Relaxed structures: CsKRbIrH6

In CsKRbIrH6, every Cs atom was replaced by Li, Na or Ag. Each began in the structure of CsKRbIrH6, and the atoms and the lattice relaxed within its symmetry.

CsKRbIrH6 (F-43m), relaxed in r2SCAN+SOC (our DFT code):
{"group": "F-43m", "cell": {"a": 8.745}, "sites": [["Cs", "4c", 0.25, 0.25, 0.25], ["H", "24f", 0, 0, 0.3083], ["Ir", "4b", 0, 0, 0.5], ["K", "4d", 0.25, 0.25, 0.75], ["Rb", "4a", 0, 0, 0]]}

CsKRbIrH6 (F-43m), relaxed in MS1 (VASP):
{"group": "F-43m", "cell": {"a": 8.811}, "sites": [["Cs", "4c", 0.25, 0.25, 0.25], ["H", "24f", 0, 0, 0.3094], ["Ir", "4b", 0, 0, 0.5], ["K", "4d", 0.25, 0.25, 0.75], ["Rb", "4a", 0, 0, 0]]}

CsKRbIrH6 (F-43m), relaxed in B1WC (VASP):
{"group": "F-43m", "cell": {"a": 8.652}, "sites": [["Cs", "4c", 0.25, 0.25, 0.25], ["H", "24f", 0, 0, 0.3063], ["Ir", "4b", 0, 0, 0.5], ["K", "4d", 0.25, 0.25, 0.75], ["Rb", "4a", 0, 0, 0]]}

CsKRbIrH6 (F-43m), relaxed in HSE06 (our DFT code):
{"group": "F-43m", "cell": {"a": 8.77}, "sites": [["Cs", "4c", 0.25, 0.25, 0.25], ["H", "24f", 0, 0, 0.3087], ["Ir", "4b", 0, 0, 0.5], ["K", "4d", 0.25, 0.25, 0.75], ["Rb", "4a", 0, 0, 0]]}

KLiRbIrH6 (F-43m), unstable to distortion according to a learned potential, relaxed in PBEsol (VASP):
{"group": "F-43m", "cell": {"a": 8.215}, "sites": [["H", "24f", 0, 0, 0.2981], ["Ir", "4b", 0, 0, 0.5], ["K", "4d", 0.25, 0.25, 0.75], ["Li", "4c", 0.25, 0.25, 0.25], ["Rb", "4a", 0, 0, 0]]}

KLiRbIrH6 (F-43m), unstable to distortion according to a learned potential, relaxed in LDA (our DFT code):
{"group": "F-43m", "cell": {"a": 8.097}, "sites": [["H", "24f", 0, 0, 0.2964], ["Ir", "4b", 0, 0, 0.5], ["K", "4d", 0.25, 0.25, 0.75], ["Li", "4c", 0.25, 0.25, 0.25], ["Rb", "4a", 0, 0, 0]]}

KLiRbIrH6 (F-43m), unstable to distortion according to a learned potential, relaxed in r2SCAN+SOC (our DFT code):
{"group": "F-43m", "cell": {"a": 8.281}, "sites": [["H", "24f", 0, 0, 0.3002], ["Ir", "4b", 0, 0, 0.5], ["K", "4d", 0.25, 0.25, 0.75], ["Li", "4c", 0.25, 0.25, 0.25], ["Rb", "4a", 0, 0, 0]]}

KLiRbIrH6 (F-43m), unstable to distortion according to a learned potential, relaxed in MS1 (VASP):
{"group": "F-43m", "cell": {"a": 8.32}, "sites": [["H", "24f", 0, 0, 0.3007], ["Ir", "4b", 0, 0, 0.5], ["K", "4d", 0.25, 0.25, 0.75], ["Li", "4c", 0.25, 0.25, 0.25], ["Rb", "4a", 0, 0, 0]]}

KLiRbIrH6 (F-43m), unstable to distortion according to a learned potential, relaxed in B1WC (VASP):
{"group": "F-43m", "cell": {"a": 8.209}, "sites": [["H", "24f", 0, 0, 0.2984], ["Ir", "4b", 0, 0, 0.5], ["K", "4d", 0.25, 0.25, 0.75], ["Li", "4c", 0.25, 0.25, 0.25], ["Rb", "4a", 0, 0, 0]]}

KLiRbIrH6 (F-43m), unstable to distortion according to a learned potential, relaxed in HSE06 (our DFT code):
{"group": "F-43m", "cell": {"a": 8.292}, "sites": [["H", "24f", 0, 0, 0.3003], ["Ir", "4b", 0, 0, 0.5], ["K", "4d", 0.25, 0.25, 0.75], ["Li", "4c", 0.25, 0.25, 0.25], ["Rb", "4a", 0, 0, 0]]}

KNaRbIrH6 (F-43m), unstable to distortion according to a learned potential, relaxed in PBEsol (VASP):
{"group": "F-43m", "cell": {"a": 8.297}, "sites": [["H", "24f", 0, 0, 0.2995], ["Ir", "4b", 0, 0, 0.5], ["K", "4d", 0.25, 0.25, 0.75], ["Na", "4c", 0.25, 0.25, 0.25], ["Rb", "4a", 0, 0, 0]]}

KNaRbIrH6 (F-43m), unstable to distortion according to a learned potential, relaxed in LDA (our DFT code):
{"group": "F-43m", "cell": {"a": 8.165}, "sites": [["H", "24f", 0, 0, 0.2976], ["Ir", "4b", 0, 0, 0.5], ["K", "4d", 0.25, 0.25, 0.75], ["Na", "4c", 0.25, 0.25, 0.25], ["Rb", "4a", 0, 0, 0]]}

KNaRbIrH6 (F-43m), unstable to distortion according to a learned potential, relaxed in r2SCAN+SOC (our DFT code):
{"group": "F-43m", "cell": {"a": 8.347}, "sites": [["H", "24f", 0, 0, 0.3013], ["Ir", "4b", 0, 0, 0.5], ["K", "4d", 0.25, 0.25, 0.75], ["Na", "4c", 0.25, 0.25, 0.25], ["Rb", "4a", 0, 0, 0]]}

KNaRbIrH6 (F-43m), unstable to distortion according to a learned potential, relaxed in MS1 (VASP):
{"group": "F-43m", "cell": {"a": 8.399}, "sites": [["H", "24f", 0, 0, 0.302], ["Ir", "4b", 0, 0, 0.5], ["K", "4d", 0.25, 0.25, 0.75], ["Na", "4c", 0.25, 0.25, 0.25], ["Rb", "4a", 0, 0, 0]]}

KNaRbIrH6 (F-43m), unstable to distortion according to a learned potential, relaxed in B1WC (VASP):
{"group": "F-43m", "cell": {"a": 8.293}, "sites": [["H", "24f", 0, 0, 0.2999], ["Ir", "4b", 0, 0, 0.5], ["K", "4d", 0.25, 0.25, 0.75], ["Na", "4c", 0.25, 0.25, 0.25], ["Rb", "4a", 0, 0, 0]]}

KNaRbIrH6 (F-43m), unstable to distortion according to a learned potential, relaxed in HSE06 (our DFT code):
{"group": "F-43m", "cell": {"a": 8.37}, "sites": [["H", "24f", 0, 0, 0.3016], ["Ir", "4b", 0, 0, 0.5], ["K", "4d", 0.25, 0.25, 0.75], ["Na", "4c", 0.25, 0.25, 0.25], ["Rb", "4a", 0, 0, 0]]}

KAgRbIrH6 (F-43m), unstable to distortion according to a learned potential, relaxed in PBEsol (VASP):
{"group": "F-43m", "cell": {"a": 8.102}, "sites": [["Ag", "4c", 0.25, 0.25, 0.25], ["H", "24f", 0, 0, 0.296], ["Ir", "4b", 0, 0, 0.5], ["K", "4d", 0.25, 0.25, 0.75], ["Rb", "4a", 0, 0, 0]]}

KAgRbIrH6 (F-43m), unstable to distortion according to a learned potential, relaxed in LDA (our DFT code):
{"group": "F-43m", "cell": {"a": 7.964}, "sites": [["Ag", "4c", 0.25, 0.25, 0.25], ["H", "24f", 0, 0, 0.2939], ["Ir", "4b", 0, 0, 0.5], ["K", "4d", 0.25, 0.25, 0.75], ["Rb", "4a", 0, 0, 0]]}

KAgRbIrH6 (F-43m), unstable to distortion according to a learned potential, relaxed in r2SCAN+SOC (our DFT code):
{"group": "F-43m", "cell": {"a": 8.19}, "sites": [["Ag", "4c", 0.25, 0.25, 0.25], ["H", "24f", 0, 0, 0.2987], ["Ir", "4b", 0, 0, 0.5], ["K", "4d", 0.25, 0.25, 0.75], ["Rb", "4a", 0, 0, 0]]}

KAgRbIrH6 (F-43m), unstable to distortion according to a learned potential, relaxed in MS1 (VASP):
{"group": "F-43m", "cell": {"a": 8.265}, "sites": [["Ag", "4c", 0.25, 0.25, 0.25], ["H", "24f", 0, 0, 0.2999], ["Ir", "4b", 0, 0, 0.5], ["K", "4d", 0.25, 0.25, 0.75], ["Rb", "4a", 0, 0, 0]]}

KAgRbIrH6 (F-43m), unstable to distortion according to a learned potential, relaxed in B1WC (VASP):
{"group": "F-43m", "cell": {"a": 8.101}, "sites": [["Ag", "4c", 0.25, 0.25, 0.25], ["H", "24f", 0, 0, 0.2965], ["Ir", "4b", 0, 0, 0.5], ["K", "4d", 0.25, 0.25, 0.75], ["Rb", "4a", 0, 0, 0]]}

KAgRbIrH6 (F-43m), unstable to distortion according to a learned potential, relaxed in HSE06 (our DFT code):
{"group": "F-43m", "cell": {"a": 8.232}, "sites": [["Ag", "4c", 0.25, 0.25, 0.25], ["H", "24f", 0, 0, 0.2993], ["Ir", "4b", 0, 0, 0.5], ["K", "4d", 0.25, 0.25, 0.75], ["Rb", "4a", 0, 0, 0]]}
